Relaxed structures: Nb4InC2P

Films of Nb4InC2P with (11-20) faces were cut to different thicknesses. Each has the bulk's composition, and bare surfaces. Indices refer to the conventional cell of the ordered crystal (P-6m2). The in-plane lattice was held at the bulk's, and all atoms relaxed.

The (11-20) surface of Nb4InC2P (P-6m2), 4.8 Å film, relaxed in r2SCAN:
24
Lattice="12.9491 0 0 0 5.6272 0 0 0 16.2135" pbc="T T F"
P 6.475 1.14 6.168
In 0 2.592 6.535
Nb 4.772 2.961 6.621
Nb 8.177 2.961 6.621
C 3.586 4.713 6.603
C 9.363 4.713 6.603
Nb 2.401 0.774 6.804
Nb 10.548 0.774 6.804
Nb 4.904 0.11 8.107
Nb 8.045 0.11 8.107
C 3.663 1.923 8.107
C 9.287 1.923 8.107
Nb 2.417 3.738 8.107
Nb 10.532 3.738 8.107
P 6.475 3.778 8.107
In 0 5.323 8.107
Nb 2.401 0.774 9.41
Nb 10.548 0.774 9.41
Nb 4.772 2.961 9.593
Nb 8.177 2.961 9.593
C 3.586 4.713 9.611
C 9.363 4.713 9.611
In 0 2.592 9.679
P 6.475 1.14 10.045

The (11-20) surface of Nb4InC2P (P-6m2), 4.8 Å film, relaxed in PBEsol:
24
Lattice="12.9255 0 0 0 5.5645 0 0 0 16.2135" pbc="T T F"
P 6.463 1.099 6.235
In 0 2.587 6.544
Nb 4.744 2.901 6.617
Nb 8.181 2.901 6.617
C 3.565 4.659 6.612
C 9.361 4.659 6.612
Nb 2.42 0.797 6.784
Nb 10.505 0.797 6.784
Nb 4.891 0.089 8.107
Nb 8.035 0.089 8.107
C 3.656 1.907 8.107
C 9.27 1.907 8.107
Nb 2.398 3.705 8.107
P 6.463 3.683 8.107
Nb 10.528 3.705 8.107
In 0 5.324 8.107
Nb 2.42 0.797 9.43
Nb 10.505 0.797 9.43
Nb 4.744 2.901 9.596
Nb 8.181 2.901 9.596
C 3.565 4.659 9.602
C 9.361 4.659 9.602
In 0 2.587 9.67
P 6.463 1.099 9.979

The (11-20) surface of Nb4InC2P (P-6m2), 6.4 Å film, relaxed in r2SCAN:
32
Lattice="12.9491 0 0 0 5.6272 0 0 0 17.8202" pbc="T T F"
P 6.475 1.134 6.149
In 0 2.619 6.615
Nb 4.686 2.882 6.606
Nb 8.263 2.882 6.606
C 3.523 4.675 6.551
C 9.426 4.675 6.551
Nb 2.487 0.825 6.655
Nb 10.462 0.825 6.655
In 0 5.517 7.952
Nb 4.829 0.046 8.065
Nb 8.12 0.046 8.065
C 3.586 1.922 8.141
C 9.363 1.922 8.141
P 6.475 3.74 8.052
Nb 2.419 3.78 8.141
Nb 10.53 3.78 8.141
Nb 2.419 0.966 9.679
Nb 10.53 0.966 9.679
C 3.586 4.736 9.679
C 9.363 4.736 9.679
P 6.475 0.926 9.768
Nb 4.829 2.859 9.755
Nb 8.12 2.859 9.755
In 0 2.703 9.869
Nb 4.686 0.068 11.214
Nb 8.263 0.068 11.214
Nb 2.487 3.638 11.165
Nb 10.462 3.638 11.165
In 0 5.432 11.205
C 3.523 1.861 11.27
C 9.426 1.861 11.27
P 6.475 3.948 11.671

The (11-20) surface of Nb4InC2P (P-6m2), 6.4 Å film, relaxed in PBEsol:
32
Lattice="12.9255 0 0 0 5.5645 0 0 0 17.8202" pbc="T T F"
P 6.463 1.108 6.235
In 0 2.618 6.617
Nb 4.678 2.852 6.625
Nb 8.248 2.852 6.625
C 3.516 4.633 6.567
C 9.409 4.633 6.567
Nb 2.45 0.817 6.676
Nb 10.475 0.817 6.676
In 0 5.461 7.979
Nb 4.811 0.042 8.08
Nb 8.115 0.042 8.08
C 3.571 1.89 8.139
C 9.354 1.89 8.139
Nb 2.411 3.731 8.147
P 6.463 3.689 8.06
Nb 10.514 3.731 8.147
Nb 2.411 0.949 9.673
Nb 10.514 0.949 9.673
Nb 4.811 2.824 9.74
Nb 8.115 2.824 9.74
C 3.571 4.672 9.681
C 9.354 4.672 9.681
P 6.463 0.907 9.76
In 0 2.679 9.842
Nb 2.45 3.599 11.144
Nb 10.475 3.599 11.144
Nb 4.678 0.07 11.195
Nb 8.248 0.07 11.195
In 0 5.4 11.203
C 3.516 1.851 11.253
C 9.409 1.851 11.253
P 6.463 3.89 11.585

The (11-20) surface of Nb4InC2P (P-6m2), 8.0 Å film, relaxed in r2SCAN:
40
Lattice="12.9491 0 0 0 5.6272 0 0 0 19.427" pbc="T T F"
P 6.475 1.132 6.176
In 0 2.654 6.536
C 3.507 4.677 6.542
C 9.442 4.677 6.542
Nb 4.693 2.89 6.617
Nb 8.256 2.89 6.617
Nb 2.421 0.782 6.66
Nb 10.528 0.782 6.66
Nb 4.808 0.05 8.037
Nb 8.141 0.05 8.037
P 6.475 3.76 8.014
In 0 5.548 8.047
C 3.561 1.894 8.102
C 9.389 1.894 8.102
Nb 2.405 3.762 8.133
Nb 10.544 3.762 8.133
Nb 2.456 0.951 9.713
P 6.475 0.96 9.713
Nb 10.493 0.951 9.713
In 0 2.747 9.713
Nb 4.779 2.837 9.713
Nb 8.17 2.837 9.713
C 3.575 4.738 9.713
C 9.374 4.738 9.713
C 3.561 1.894 11.325
C 9.389 1.894 11.325
Nb 2.405 3.762 11.294
Nb 10.544 3.762 11.294
Nb 4.808 0.05 11.39
Nb 8.141 0.05 11.39
P 6.475 3.76 11.413
In 0 5.548 11.38
Nb 2.421 0.782 12.767
Nb 10.528 0.782 12.767
Nb 4.693 2.89 12.81
Nb 8.256 2.89 12.81
In 0 2.654 12.891
C 3.507 4.677 12.885
C 9.442 4.677 12.885
P 6.475 1.132 13.251

The (11-20) surface of Nb4InC2P (P-6m2), 8.0 Å film, relaxed in PBEsol:
40
Lattice="12.9255 0 0 0 5.5645 0 0 0 19.427" pbc="T T F"
P 6.463 1.107 6.274
In 0 2.648 6.568
Nb 4.689 2.859 6.643
Nb 8.237 2.859 6.643
C 3.5 4.634 6.574
C 9.426 4.634 6.574
Nb 2.397 0.784 6.692
Nb 10.529 0.784 6.692
P 6.463 3.709 8.038
Nb 4.794 0.045 8.064
Nb 8.132 0.045 8.064
C 3.55 1.868 8.109
C 9.375 1.868 8.109
Nb 2.397 3.718 8.147
Nb 10.529 3.718 8.147
In 0 5.483 8.061
Nb 2.437 0.937 9.713
P 6.463 0.943 9.713
Nb 10.488 0.937 9.713
In 0 2.721 9.713
Nb 4.76 2.799 9.713
Nb 8.166 2.799 9.713
C 3.557 4.678 9.713
C 9.368 4.678 9.713
C 3.55 1.868 11.318
C 9.375 1.868 11.318
Nb 2.397 3.718 11.28
Nb 10.529 3.718 11.28
Nb 4.794 0.045 11.363
Nb 8.132 0.045 11.363
P 6.463 3.709 11.389
In 0 5.483 11.366
Nb 2.397 0.784 12.735
Nb 10.529 0.784 12.735
Nb 4.689 2.859 12.784
Nb 8.237 2.859 12.784
In 0 2.648 12.859
C 3.5 4.634 12.853
C 9.426 4.634 12.853
P 6.463 1.107 13.153
